Relaxed structures from a DFT study of Ti on Si's site in HfSiO4 (I41/amd)

They can include metastable forms and reference structures, such as a clean host or a free molecule. Learned potentials proposed many of the starting structures, and made any amorphous part.

A periodic cell (Hf42O168Si41Ti, charge -2, atomic moments summing to 1.7 μB), relaxed in r2SCAN:
252
Lattice="-13.1625 0 5.9708 -6.5812 -13.1625 0 3.2906 3.2906 14.927" pbc="T T T"
O -4.494 -8.194 0.313
Si -3.289 -4.936 0.747
O -6.562 -12.834 0.874
O -6.565 -10.201 0.871
O -9.858 -12.739 1.834
O -3.287 -6.152 1.826
O -3.292 -3.719 1.825
Ti -6.607 -11.516 2.237
Si -6.58 -4.934 2.232
Hf -3.272 -1.629 2.24
O -7.802 -8.249 2.647
O -5.362 -8.238 2.646
O -1.22 -1.625 2.647
O -5.359 -1.645 2.652
O -11.969 -11.518 3.337
O -7.796 -4.931 3.314
O -5.365 -4.93 3.313
O -7.909 -11.518 3.614
Si -6.581 -8.236 3.72
Hf -9.869 -4.942 3.727
Hf -3.291 -4.935 3.723
Si -6.573 -1.645 3.733
Hf -9.858 -11.517 3.826
O -9.856 -2.869 4.133
O -9.905 -9.429 4.168
O -9.867 -7.002 4.156
O -3.295 -6.998 4.154
O -3.286 -2.872 4.153
O -3.322 -0.443 4.166
O -13.167 -9.445 4.816
O -6.582 -9.408 4.849
O -13.159 -7.016 4.811
O -6.584 -6.999 4.79
O -6.575 -2.864 4.808
O 0.001 -0.462 4.849
O -6.582 -0.433 4.818
Hf -13.178 -11.519 5.228
Hf -6.588 -11.516 5.25
Si -9.88 -8.215 5.238
Hf -13.161 -4.947 5.234
Hf -6.583 -4.941 5.215
Si -9.861 -1.653 5.214
Si -3.297 -1.657 5.234
O -17.636 -11.517 5.594
O -11.085 -4.939 5.636
O -8.655 -4.932 5.638
O -4.51 -4.934 5.635
O -2.072 -4.933 5.636
O -15.232 -11.518 5.659
O -11.129 -11.515 5.685
O -8.688 -11.513 5.794
O -15.229 -8.229 6.296
O -11.095 -8.214 6.32
O -8.668 -8.219 6.323
O -4.499 -8.218 6.32
O -11.073 -1.678 6.284
O -4.513 -1.658 6.316
O -2.085 -1.65 6.319
O -8.647 -1.643 6.295
Hf -13.161 -1.621 6.632
Si -16.468 -11.516 6.728
Hf -13.168 -8.234 6.725
Hf -6.584 -8.234 6.708
Si -9.872 -4.93 6.718
Si -3.292 -4.934 6.709
Hf -6.587 -1.645 6.722
Si -9.931 -11.512 6.786
O -13.169 -10.301 7.147
O -13.164 -6.169 7.136
O -6.591 -6.154 7.119
O -13.163 -3.741 7.118
O -6.591 -3.72 7.124
O -6.588 0.425 7.146
O -6.59 -10.282 7.164
O -0.007 0.413 7.163
O -16.477 -10.295 7.801
O -9.876 -6.146 7.8
O -3.288 -6.149 7.788
O -9.869 -3.717 7.799
O -3.295 -3.719 7.79
O -9.896 0.426 7.8
O -9.939 -10.291 7.857
O -3.359 0.428 7.854
Si -13.174 -11.519 8.225
Hf -16.472 -8.241 8.209
Hf -9.876 -8.221 8.227
Hf -3.29 -8.226 8.219
Si -13.164 -4.941 8.204
Si -6.59 -4.939 8.197
Hf -9.891 -1.627 8.208
Hf -3.296 -1.639 8.219
Si -0.007 1.647 8.214
O -14.385 -8.226 8.626
O -11.949 -8.222 8.637
O -7.803 -8.219 8.63
O -5.365 -8.22 8.627
O -5.372 -1.651 8.629
O -11.943 -1.633 8.617
O -7.804 -1.65 8.621
O -1.22 -1.649 8.624
O -14.375 -11.517 9.31
O -11.954 -11.515 9.308
O -14.379 -4.943 9.286
O -11.948 -4.945 9.287
O -7.802 -4.938 9.283
O -5.371 -4.939 9.266
O -1.225 1.645 9.298
O 1.218 1.647 9.282
O -18.442 -11.514 9.567
Hf -9.882 -11.51 9.731
Si -13.172 -8.224 9.707
Si -6.583 -8.226 9.703
Hf -9.876 -4.929 9.699
Hf -3.291 -4.925 9.673
Si -13.162 -1.635 9.691
Si -6.592 -1.645 9.702
Si 0 -1.646 9.696
Hf -16.492 -11.515 9.786
O -16.431 -9.427 10.134
O -9.867 -9.434 10.143
O -9.872 -7.002 10.124
O -3.29 -7.001 10.106
O -9.877 -2.871 10.124
O -3.293 -2.846 10.1
O -9.848 -0.443 10.133
O -3.29 -0.421 10.133
O -13.163 -9.436 10.792
O -6.587 -9.444 10.778
O -13.17 -7.007 10.785
O -6.587 -7.006 10.777
O -13.164 -2.872 10.76
O -6.595 -2.863 10.777
O -6.583 -0.434 10.787
O -0.004 -0.432 10.776
Hf -13.165 -11.516 11.191
Si -16.451 -8.214 11.204
Si -9.868 -8.214 11.21
Si -3.294 -8.22 11.189
Hf -13.164 -4.929 11.187
Hf -6.584 -4.936 11.182
Si -9.868 -1.655 11.203
Si -3.29 -1.643 11.197
Hf 0.001 1.644 11.184
O -4.513 -4.869 11.549
O -2.07 -4.871 11.55
O -11.091 -4.938 11.609
O -8.659 -4.936 11.606
O -4.507 1.65 11.619
O -2.074 1.647 11.618
O -15.203 -11.518 11.65
O -17.646 -11.519 11.753
O -4.526 -8.218 12.242
O -15.233 -8.213 12.285
O -11.087 -8.214 12.283
O -8.652 -8.215 12.289
O -11.079 -1.654 12.289
O -8.652 -1.656 12.284
O -4.509 -1.643 12.27
O -2.07 -1.644 12.271
Si -3.291 -4.881 12.621
Hf -13.161 -8.224 12.692
Hf -6.572 -8.226 12.699
Si -9.873 -4.939 12.687
Hf -13.163 -1.636 12.677
Hf -6.58 -1.647 12.688
Hf 0.002 -1.646 12.682
Si -9.822 1.644 12.745
Si -3.288 1.649 12.696
O -13.142 -10.296 13.108
O -6.584 -10.309 13.087
O -13.152 -6.151 13.096
O -6.586 -6.143 13.085
O -13.155 -3.717 13.09
O -6.591 -3.718 13.09
O -6.565 0.426 13.106
O -0.007 0.424 13.09
O -3.293 -6.123 13.614
O -3.29 -3.684 13.723
O -16.391 -10.296 13.813
O -9.87 -10.295 13.771
O -9.874 -6.155 13.767
O -9.87 -3.726 13.767
O -9.81 0.42 13.814
O -3.289 0.431 13.769
Hf -9.865 -8.225 14.193
Hf -3.287 -8.226 14.154
Si -13.154 -4.931 14.169
Si -6.591 -4.933 14.172
Hf -9.869 -1.654 14.19
Hf -3.288 -1.641 14.188
Si -6.563 1.645 14.18
Si -0.007 1.641 14.171
O -14.374 -8.22 14.595
O -11.944 -8.224 14.597
O -7.807 -8.226 14.617
O -5.395 -8.228 14.564
O -11.943 -1.652 14.595
O -7.792 -1.661 14.597
O -5.364 -1.648 14.59
O -1.212 -1.639 14.59
O -14.375 -4.931 15.237
O -5.379 -4.911 15.243
O 1.205 1.618 15.243
O -11.942 -4.932 15.254
O -7.807 -4.943 15.251
O -7.774 1.644 15.259
O -5.348 1.643 15.26
O -1.223 1.65 15.251
Hf -3.291 -4.962 15.585
Si -13.161 -8.225 15.675
Si -6.572 -8.228 15.689
Hf -9.866 -4.945 15.676
Si -6.575 -1.657 15.674
Hf -9.861 1.634 15.674
Hf -3.279 1.651 15.681
O -16.454 -9.445 16.093
O -9.881 -9.441 16.095
O -9.882 -7.013 16.094
O -9.869 -2.879 16.086
O -3.29 -2.842 16.071
O -9.87 -0.455 16.087
O -3.289 -0.414 16.091
O -13.159 -9.447 16.745
O -13.16 -7.004 16.745
O -13.157 -2.861 16.745
O -6.57 -0.436 16.747
O -6.568 -7.008 16.762
O -6.579 -2.869 16.756
Si -9.88 -8.227 17.181
Hf -6.564 -4.956 17.17
Hf -13.159 -4.934 17.153
Si -9.87 -1.665 17.168
Hf -6.571 1.641 17.156
O -11.091 1.577 17.532
O -8.646 1.577 17.532
O -11.084 -4.938 17.578
O -8.653 -4.939 17.579
O -4.499 1.645 17.581
O -15.223 -8.22 18.21
O -11.108 -8.227 18.248
O -11.089 -1.667 18.241
O -8.65 -1.666 18.242
Si -9.87 1.587 18.602
Hf -13.174 -8.227 18.667
Si -9.867 -4.942 18.659
O -13.157 -6.141 19.055
O -13.152 -3.716 19.058
O -6.575 2.849 19.055
O -9.873 2.833 19.59
O -9.87 0.388 19.699
Si -13.152 -4.93 20.141
O -11.948 -1.653 20.561

A periodic cell (Hf42O168Si41Ti, charge -1, atomic moments summing to 0.9 μB), relaxed in r2SCAN:
252
Lattice="-13.1625 0 5.9708 -6.5812 -13.1625 0 3.2906 3.2906 14.927" pbc="T T T"
O -4.498 -8.202 0.318
Si -3.288 -4.936 0.746
O -6.571 -12.821 0.93
O -6.589 -10.212 0.926
O -9.854 -12.735 1.832
O -3.289 -6.153 1.825
O -3.289 -3.718 1.825
Ti -6.588 -11.515 2.237
Si -6.579 -4.931 2.234
Hf -3.276 -1.635 2.239
O -7.799 -8.245 2.648
O -5.365 -8.243 2.645
O -1.215 -1.627 2.646
O -5.357 -1.642 2.652
O -11.962 -11.517 3.33
O -7.795 -4.932 3.316
O -5.363 -4.93 3.314
O -7.888 -11.508 3.55
Si -6.58 -8.229 3.724
Hf -9.869 -4.94 3.728
Hf -3.29 -4.935 3.726
Si -6.573 -1.644 3.732
Hf -9.872 -11.516 3.804
O -3.296 -7.003 4.149
O -9.858 -2.867 4.136
O -3.284 -2.867 4.148
O -9.898 -9.433 4.161
O -9.866 -7.005 4.151
O -3.312 -0.438 4.16
O -13.165 -9.446 4.814
O -6.579 -9.421 4.836
O -13.159 -7.017 4.811
O -6.581 -7.001 4.797
O -6.575 -2.862 4.809
O -0.002 -0.451 4.836
O -6.58 -0.43 4.816
Hf -13.174 -11.519 5.229
Si -9.877 -8.218 5.234
Hf -13.161 -4.949 5.229
Hf -6.581 -4.937 5.218
Si -9.862 -1.651 5.216
Si -3.293 -1.653 5.231
Hf -6.584 -11.517 5.266
O -17.651 -11.515 5.612
O -11.086 -4.939 5.636
O -8.654 -4.932 5.638
O -4.508 -4.933 5.635
O -2.072 -4.935 5.635
O -15.233 -11.517 5.651
O -11.115 -11.515 5.671
O -8.677 -11.516 5.75
O -15.232 -8.231 6.3
O -11.092 -8.217 6.316
O -8.663 -8.222 6.316
O -4.502 -8.222 6.314
O -11.076 -1.672 6.289
O -4.51 -1.654 6.312
O -8.649 -1.642 6.299
O -2.08 -1.649 6.314
Hf -13.16 -1.643 6.649
Si -16.461 -11.516 6.724
Hf -13.165 -8.233 6.722
Hf -6.583 -8.229 6.712
Si -9.871 -4.932 6.717
Si -3.29 -4.934 6.711
Hf -6.583 -1.645 6.721
Si -9.912 -11.514 6.768
O -13.166 -10.301 7.142
O -13.164 -6.166 7.133
O -6.587 -6.153 7.121
O -13.162 -3.737 7.122
O -6.587 -3.719 7.125
O -6.584 0.426 7.141
O -6.588 -10.289 7.155
O -0.004 0.419 7.155
O -16.476 -10.299 7.802
O -9.917 -10.294 7.84
O -9.874 -6.148 7.799
O -3.289 -6.15 7.789
O -9.871 -3.717 7.798
O -3.292 -3.719 7.792
O -9.892 0.428 7.801
O -3.337 0.428 7.838
Si -13.166 -11.519 8.221
Hf -16.465 -8.236 8.209
Hf -9.875 -8.222 8.222
Hf -3.29 -8.225 8.214
Si -13.163 -4.942 8.206
Si -6.587 -4.938 8.201
Hf -9.882 -1.634 8.209
Hf -3.293 -1.641 8.217
Si -0.003 1.646 8.218
O -14.384 -8.229 8.625
O -11.949 -8.225 8.633
O -7.801 -8.221 8.627
O -5.364 -8.222 8.625
O -11.944 -1.629 8.618
O -7.802 -1.647 8.621
O -5.369 -1.648 8.627
O -1.217 -1.648 8.623
O -14.373 -11.518 9.303
O -11.949 -11.516 9.303
O -14.378 -4.943 9.286
O -11.947 -4.944 9.287
O -7.8 -4.937 9.284
O -5.368 -4.938 9.272
O -1.221 1.645 9.297
O 1.22 1.646 9.285
O -18.445 -11.527 9.517
Hf -9.877 -11.512 9.723
Si -13.169 -8.227 9.706
Si -6.582 -8.226 9.702
Hf -9.874 -4.932 9.7
Hf -3.29 -4.927 9.68
Si -13.161 -1.642 9.696
Si -6.587 -1.644 9.702
Si 0.002 -1.646 9.698
Hf -16.462 -11.517 9.772
O -16.434 -9.433 10.13
O -9.869 -9.437 10.134
O -9.872 -7.005 10.121
O -3.29 -7.003 10.106
O -9.876 -2.868 10.12
O -3.291 -2.85 10.103
O -9.848 -0.439 10.13
O -3.288 -0.423 10.128
O -13.163 -9.44 10.789
O -6.585 -9.444 10.779
O -13.168 -7.01 10.783
O -6.585 -7.007 10.778
O -13.162 -2.87 10.768
O -6.589 -2.862 10.778
O -6.581 -0.431 10.785
O -0.001 -0.431 10.777
Si -16.451 -8.218 11.201
Si -9.87 -8.218 11.205
Si -3.292 -8.221 11.185
Hf -13.162 -4.935 11.189
Hf -6.583 -4.935 11.185
Si -9.867 -1.653 11.202
Si -3.289 -1.643 11.196
Hf -6.577 1.645 11.195
Hf 0.002 1.644 11.188
O -15.212 -11.518 11.638
O -11.089 -4.938 11.607
O -8.658 -4.936 11.606
O -4.51 -4.888 11.564
O -2.07 -4.888 11.564
O -4.504 1.649 11.616
O -2.072 1.648 11.615
O 2.074 1.596 11.574
O -17.652 -11.518 11.719
O -4.519 -8.22 12.249
O -15.234 -8.216 12.282
O -11.088 -8.219 12.28
O -8.654 -8.218 12.284
O -8.652 -1.655 12.283
O -11.081 -1.65 12.284
O -4.507 -1.643 12.271
O -2.071 -1.644 12.272
Si -3.29 -4.895 12.636
Hf -13.161 -8.225 12.691
Hf -6.578 -8.226 12.693
Si -9.873 -4.939 12.686
Hf -13.162 -1.642 12.681
Hf -6.579 -1.647 12.688
Hf 0.003 -1.646 12.683
Si -9.834 1.644 12.733
Si -3.287 1.65 12.694
O -13.147 -10.299 13.106
O -6.581 -10.307 13.091
O -13.154 -6.152 13.096
O -6.584 -6.147 13.09
O -13.156 -3.718 13.092
O -6.589 -3.718 13.091
O -6.568 0.427 13.104
O -0.005 0.425 13.092
O -3.289 -6.131 13.652
O -3.29 -3.694 13.735
O -16.405 -10.298 13.801
O -9.87 -10.295 13.77
O -9.873 -6.155 13.767
O -9.87 -3.725 13.767
O -9.824 0.421 13.803
O -3.287 0.432 13.768
Hf -3.291 -8.226 14.137
Hf -9.87 -8.225 14.188
Si -13.156 -4.934 14.172
Si -6.588 -4.933 14.173
Hf -9.868 -1.654 14.188
Hf -3.287 -1.638 14.184
Si -6.566 1.645 14.18
Si -0.004 1.641 14.173
O -14.376 -8.222 14.594
O -11.945 -8.225 14.596
O -7.807 -8.227 14.608
O -5.387 -8.229 14.57
O -11.943 -1.65 14.594
O -7.792 -1.657 14.596
O -5.362 -1.647 14.591
O -1.212 -1.64 14.59
O -14.375 -4.934 15.242
O -5.374 -4.912 15.246
O 1.21 1.621 15.246
O -11.942 -4.934 15.256
O -7.803 -4.943 15.255
O -7.779 1.643 15.26
O -5.351 1.644 15.261
O -1.218 1.651 15.255
Hf -3.291 -4.939 15.601
Si -13.162 -8.226 15.675
Si -6.579 -8.227 15.681
Hf -9.868 -4.943 15.673
Si -6.575 -1.654 15.674
Hf -9.861 1.635 15.674
Hf -3.281 1.651 15.678
O -16.453 -9.445 16.089
O -9.878 -9.441 16.093
O -9.879 -7.012 16.091
O -9.868 -2.875 16.085
O -3.289 -2.846 16.076
O -9.869 -0.449 16.087
O -3.287 -0.417 16.089
O -13.16 -9.445 16.749
O -13.161 -7.006 16.748
O -13.158 -2.862 16.747
O -6.572 -0.435 16.749
O -6.565 -7.01 16.758
O -6.577 -2.868 16.755
Si -9.879 -8.227 17.175
Hf -13.159 -4.934 17.155
Hf -6.57 -4.948 17.168
Si -9.869 -1.661 17.167
Hf -6.571 1.642 17.158
O -8.646 1.596 17.544
O -11.084 -4.939 17.577
O -8.652 -4.94 17.578
O -4.499 1.647 17.58
O -15.229 -8.222 18.219
O -11.102 -8.227 18.248
O -11.087 -1.662 18.243
O -8.651 -1.662 18.243
Si -9.868 1.603 18.615
Hf -13.17 -8.227 18.663
Si -9.867 -4.942 18.658
O -13.16 -6.146 19.06
O -13.153 -3.717 19.061
O -6.577 2.854 19.061
O -9.87 2.842 19.627
O -9.868 0.4 19.71
Si -13.155 -4.932 20.143
O -11.946 -1.651 20.562

A periodic cell (Hf16O64Si15Ti, charge +2), relaxed in HSE06:
96
Lattice="6.5812 -6.5812 5.9708 6.5812 6.5812 5.9708 -6.5812 -6.5812 5.9708" pbc="T T T"
O 1.165 -1.532 2.639
O -1.245 -1.751 2.665
Si -0.039 -1.589 3.739
Hf 3.355 1.674 3.879
O 3.249 -2.84 4.117
O 3.285 -0.415 4.188
O 0.02 -2.814 4.814
O -0.048 -0.372 4.825
Hf 0.026 -4.908 5.228
Si 3.272 -1.649 5.233
O -2.126 -4.944 5.642
O 4.469 -4.886 5.606
O 2.068 -4.899 5.657
O 4.562 1.665 5.692
O 2.152 1.636 5.776
O -4.678 -5.031 5.914
O 4.491 -1.67 6.3
O 2.074 -1.65 6.329
Si -3.27 -4.933 6.743
Si 3.29 -4.928 6.717
Hf -0.012 -1.634 6.726
Hf 6.562 -1.605 6.706
Hf 6.536 4.82 6.709
Si 3.382 1.642 6.797
O 6.268 -6.221 7.068
O -0.026 -6.117 7.12
O -0.03 -3.705 7.129
O 6.636 -3.657 7.059
O 6.596 0.436 7.145
O 6.618 2.823 7.139
O 3.248 -6.142 7.794
O 3.352 -3.755 7.845
O -3.419 -3.721 7.81
O -3.489 -6.091 7.878
Ti 7.512 -4.958 7.852
O 3.376 0.427 7.851
O 3.343 2.852 7.856
Hf -3.319 -8.236 8.217
Hf 3.268 -8.229 8.214
Si -0.034 -4.914 8.196
Hf 3.286 -1.654 8.227
Si 6.602 1.627 8.23
O 5.913 -5.765 8.373
O -1.242 -8.164 8.612
O 1.19 -8.181 8.613
O 7.788 -1.658 8.648
O -1.22 -1.623 8.63
O 1.204 -1.647 8.644
O 5.359 -1.637 8.624
O -1.232 -4.925 9.277
O 1.177 -4.919 9.286
O 7.813 1.65 9.293
O 5.395 1.655 9.311
O 7.859 -4.741 9.583
Si -0.025 -8.176 9.679
Hf 3.156 -4.95 9.669
Si 6.562 -1.653 9.711
Si -0.013 -1.622 9.716
Hf 3.333 1.638 9.688
Hf 9.864 1.664 9.673
O 3.304 -7.023 10.101
O 3.285 -2.862 10.128
O 9.906 -2.83 10.132
O 3.242 -0.418 10.144
O 9.855 -0.401 10.118
O 3.215 -9.472 10.171
O -0.03 -9.403 10.731
O -0.015 -6.98 10.773
O -0.021 -2.861 10.779
O 6.481 -2.865 10.796
O -0.019 -0.416 10.806
O 6.576 -0.427 10.782
Hf -0.104 -11.448 11.099
Si 3.271 -8.226 11.204
Hf 0.028 -4.939 11.213
Si 3.254 -1.641 11.206
Si 9.852 -1.618 11.198
Hf 6.707 -4.905 11.334
O 4.549 -4.932 11.457
O 2.112 -4.944 11.586
O 2.061 -8.171 12.28
O 4.487 -8.246 12.279
O 2.039 -1.657 12.283
O 8.633 -1.652 12.265
O 4.457 -1.579 12.294
O 11.051 -1.649 12.287
Si 3.371 -4.926 12.621
Hf 6.551 -1.605 12.68
O 6.623 -6.127 13.142
O 6.616 -3.701 13.137
O 3.359 -6.122 13.722
O 3.34 -3.714 13.706
Hf 3.281 -8.184 14.184
Si 6.622 -4.914 14.208
O 5.374 -4.904 15.236
O 7.813 -4.919 15.307

A periodic cell (Hf16O64Si15Ti), relaxed in HSE06:
96
Lattice="6.5812 -6.5812 5.9708 6.5812 6.5812 5.9708 -6.5812 -6.5812 5.9708" pbc="T T T"
O -1.212 -1.632 2.653
O 1.212 -1.632 2.654
Si 0 -1.643 3.728
Hf 3.323 1.644 3.77
O 3.293 -2.857 4.152
O 3.304 -0.433 4.152
O 0.001 -2.858 4.803
O 0 -0.432 4.81
Hf -0.002 -4.936 5.224
Si 3.292 -1.645 5.226
O -4.504 -4.937 5.64
O -2.079 -4.937 5.648
O 2.08 -4.937 5.646
O 4.504 -4.937 5.638
O 2.089 1.645 5.7
O 4.515 1.645 5.656
O 2.08 -1.644 6.299
O 4.504 -1.634 6.298
Si -3.294 -4.937 6.723
Si 3.294 -4.937 6.722
Hf -0.001 -1.653 6.705
Hf 6.583 -1.612 6.678
Si 3.309 1.644 6.747
Hf 6.583 4.902 6.679
O 6.58 -6.225 7.004
O 6.581 -3.648 7.005
O 0 -6.146 7.124
O 0.001 -3.728 7.124
O 6.581 0.439 7.138
O 6.581 2.85 7.138
O -3.304 -6.15 7.797
O 3.305 -6.149 7.796
O -3.305 -3.724 7.797
O 3.304 -3.725 7.797
O 3.317 0.43 7.816
O 3.317 2.859 7.815
Hf -3.296 -8.223 8.209
Hf 3.296 -8.223 8.214
Si 0 -4.937 8.201
Ti 6.582 -4.937 8.21
Hf 3.296 -1.651 8.211
Si 6.582 1.645 8.219
O -1.215 -8.201 8.605
O 1.215 -8.201 8.604
O -1.215 -1.673 8.605
O 1.215 -1.673 8.604
O 5.369 -1.66 8.624
O 7.794 -1.66 8.625
O -1.205 -4.936 9.283
O 1.205 -4.937 9.282
O 5.371 1.644 9.296
O 7.791 1.644 9.297
O 5.293 -4.936 9.415
O 7.87 -4.938 9.416
Si 0 -8.209 9.673
Hf 3.258 -4.937 9.745
Si 0 -1.665 9.674
Si 6.581 -1.65 9.699
Hf 3.298 1.645 9.715
Hf 9.865 1.645 9.71
O 3.288 -9.439 10.122
O 3.279 -7.014 10.123
O 3.279 -2.86 10.122
O 9.884 -2.858 10.122
O 3.288 -0.435 10.122
O 9.875 -0.436 10.122
O -0.001 -9.429 10.72
O 0 -0.444 10.72
O -0.001 -7.003 10.764
O 0 -2.871 10.764
O 6.582 -2.86 10.781
O 6.582 -0.435 10.775
Hf 0.002 -11.518 11.151
Si 3.29 -8.226 11.195
Hf 0.002 -4.937 11.197
Hf 6.58 -4.938 11.241
Si 3.29 -1.647 11.195
Si 9.873 -1.647 11.196
O 2.066 -4.937 11.628
O 4.493 -4.937 11.672
O 2.077 -8.215 12.267
O 4.502 -8.225 12.269
O 2.078 -1.658 12.268
O 11.085 -1.658 12.269
O 4.502 -1.649 12.269
O 8.662 -1.648 12.27
Si 3.272 -4.937 12.718
Hf 6.58 -1.64 12.679
O 6.582 -6.154 13.114
O 6.582 -3.72 13.113
O 3.264 -6.153 13.786
O 3.264 -3.721 13.786
Hf 3.285 -8.232 14.177
Si 6.581 -4.937 14.181
O 5.364 -4.937 15.249
O 7.799 -4.937 15.248

A periodic cell (Hf16O64Si15Ti, charge -1, net moment 1 μB), relaxed in HSE06:
96
Lattice="6.5812 -6.5812 5.9708 6.5812 6.5812 5.9708 -6.5812 -6.5812 5.9708" pbc="T T T"
O -1.211 -1.618 2.65
O 1.213 -1.618 2.652
Si 0 -1.642 3.723
Hf 3.282 1.641 3.795
O 3.29 -2.86 4.151
O 3.31 -0.44 4.151
O 0 -2.867 4.79
O -0.003 -0.455 4.829
Hf 0.001 -4.941 5.223
Si 3.292 -1.649 5.223
O -4.485 -4.938 5.617
O 4.486 -4.942 5.617
O -2.073 -4.94 5.655
O 2.073 -4.941 5.655
O 4.522 1.641 5.663
O 2.095 1.642 5.753
O 2.081 -1.65 6.295
O 4.5 -1.631 6.295
Si -3.298 -4.94 6.722
Si 3.299 -4.94 6.723
Hf 0 -1.657 6.7
Hf 6.581 -1.659 6.651
Hf 6.582 4.94 6.65
Si 3.329 1.641 6.765
O 6.589 -6.236 6.895
O 6.574 -3.644 6.895
O 0 -6.148 7.118
O 0 -3.733 7.117
O 6.582 0.429 7.14
O 6.582 2.853 7.141
O -3.321 -6.153 7.793
O 3.323 -6.152 7.795
O -3.323 -3.729 7.795
O 3.322 -3.727 7.794
O 3.341 0.422 7.829
O 3.341 2.861 7.829
Hf -3.3 -8.221 8.209
Hf 3.302 -8.22 8.207
Si 0 -4.94 8.204
Ti 6.581 -4.941 8.208
Hf 3.301 -1.66 8.208
Si 6.582 1.641 8.213
O -1.218 -8.182 8.588
O 1.22 -8.18 8.588
O -1.219 -1.7 8.588
O 1.219 -1.7 8.588
O 5.369 -1.681 8.623
O 7.793 -1.682 8.621
O -1.212 -4.94 9.276
O 1.212 -4.94 9.276
O 5.374 1.641 9.299
O 7.789 1.641 9.299
O 5.285 -4.932 9.522
O 7.878 -4.949 9.521
Si 0.001 -8.193 9.651
Si 0 -1.688 9.651
Si 6.582 -1.658 9.694
Hf 3.298 1.641 9.717
Hf 9.865 1.64 9.718
Hf 3.3 -4.939 9.765
O 3.293 -9.44 10.12
O 3.274 -7.021 10.122
O 3.272 -2.858 10.121
O 9.889 -2.86 10.122
O 3.292 -0.44 10.121
O 9.871 -0.44 10.121
O 0.001 -9.427 10.663
O 0 -0.454 10.663
O 0 -7 10.754
O 0 -2.881 10.754
O 6.584 -2.845 10.799
O 6.581 -0.432 10.761
Hf 0 -11.522 11.147
Si 3.29 -8.23 11.194
Hf 0 -4.941 11.193
Hf 6.582 -4.94 11.239
Si 3.29 -1.65 11.194
Si 9.873 -1.651 11.194
O 2.06 -4.94 11.633
O 4.487 -4.941 11.725
O 2.081 -8.214 12.265
O 4.5 -8.233 12.267
O 2.082 -1.668 12.266
O 11.082 -1.667 12.265
O 4.501 -1.649 12.266
O 8.663 -1.647 12.267
Si 3.253 -4.941 12.736
Hf 6.583 -1.643 12.67
O 6.582 -6.168 13.125
O 6.582 -3.712 13.125
O 3.24 -6.16 13.799
O 3.241 -3.722 13.799
Hf 3.28 -8.242 14.18
Si 6.582 -4.94 14.179
O 5.353 -4.94 15.233
O 7.81 -4.94 15.233

A periodic cell (Hf16O64Si15Ti, charge -2, net moment 2 μB), relaxed in HSE06:
96
Lattice="6.5812 -6.5812 5.9708 6.5812 6.5812 5.9708 -6.5812 -6.5812 5.9708" pbc="T T T"
O -1.221 -1.609 2.649
O 1.209 -1.618 2.65
Si -0.006 -1.632 3.716
Hf 3.245 1.646 3.808
O 3.304 -0.44 4.149
O 3.285 -2.855 4.152
O -0.009 -2.865 4.78
O -0.004 -0.464 4.838
Hf -0.005 -4.936 5.221
Si 3.285 -1.644 5.22
O -4.473 -4.935 5.596
O 4.473 -4.936 5.612
O -2.075 -4.936 5.662
O 2.068 -4.936 5.66
O 4.522 1.646 5.67
O 2.097 1.645 5.791
O 2.075 -1.648 6.291
O 4.49 -1.623 6.292
Hf 6.575 -1.676 6.629
Hf 6.575 4.967 6.628
Si -3.31 -4.936 6.723
Si 3.299 -4.936 6.727
Hf -0.006 -1.651 6.692
O 6.601 -6.251 6.819
O 6.597 -3.62 6.82
Si 3.338 1.645 6.779
O -0.005 -6.141 7.11
O -0.005 -3.73 7.11
O 6.574 0.433 7.142
O 6.574 2.858 7.143
O -3.333 -6.151 7.789
O 3.313 -6.151 7.793
O -3.332 -3.721 7.789
O 3.312 -3.721 7.793
O 3.351 0.423 7.838
O 3.351 2.868 7.838
Hf -3.314 -8.211 8.206
Hf 3.299 -8.21 8.205
Si -0.01 -4.936 8.202
Ti 6.551 -4.936 8.204
Hf 3.299 -1.661 8.205
Si 6.576 1.645 8.21
O -1.229 -8.156 8.571
O 1.215 -8.158 8.573
O -1.23 -1.717 8.571
O 1.215 -1.713 8.573
O 5.36 -1.681 8.62
O 7.79 -1.673 8.621
O -1.224 -4.936 9.267
O 1.201 -4.936 9.271
O 5.37 1.646 9.302
O 7.78 1.645 9.303
Si -0.008 -8.17 9.631
O 5.252 -4.939 9.6
O 7.881 -4.935 9.584
Si -0.008 -1.701 9.631
Si 6.575 -1.659 9.686
Hf 3.291 1.645 9.718
Hf 9.862 1.645 9.724
Hf 3.306 -4.935 9.786
O 3.289 -9.434 10.119
O 3.259 -7.021 10.121
O 3.26 -2.85 10.12
O 9.886 -2.85 10.12
O 3.288 -0.437 10.12
O 9.866 -0.435 10.122
O -0.011 -9.412 10.616
O -0.012 -0.459 10.615
O -0.007 -6.987 10.741
O -0.007 -2.885 10.741
O 6.576 -2.827 10.808
O 6.573 -0.426 10.75
Hf 0 -11.517 11.159
Si 3.283 -8.225 11.191
Hf -0.012 -4.936 11.191
Hf 6.572 -4.936 11.222
Si 3.283 -1.646 11.191
Si 9.867 -1.646 11.191
O 2.042 -4.936 11.643
O 4.468 -4.935 11.772
O 2.079 -8.202 12.262
O 4.493 -8.227 12.261
O 2.079 -1.67 12.262
O 11.071 -1.666 12.263
O 4.493 -1.643 12.261
O 8.656 -1.643 12.261
Hf 6.575 -1.64 12.662
Si 3.225 -4.936 12.754
O 6.574 -6.171 13.131
O 6.575 -3.701 13.131
O 3.212 -6.158 13.812
O 3.212 -3.714 13.813
Hf 3.267 -8.242 14.177
Si 6.574 -4.936 14.176
O 5.339 -4.935 15.222
O 7.809 -4.936 15.222
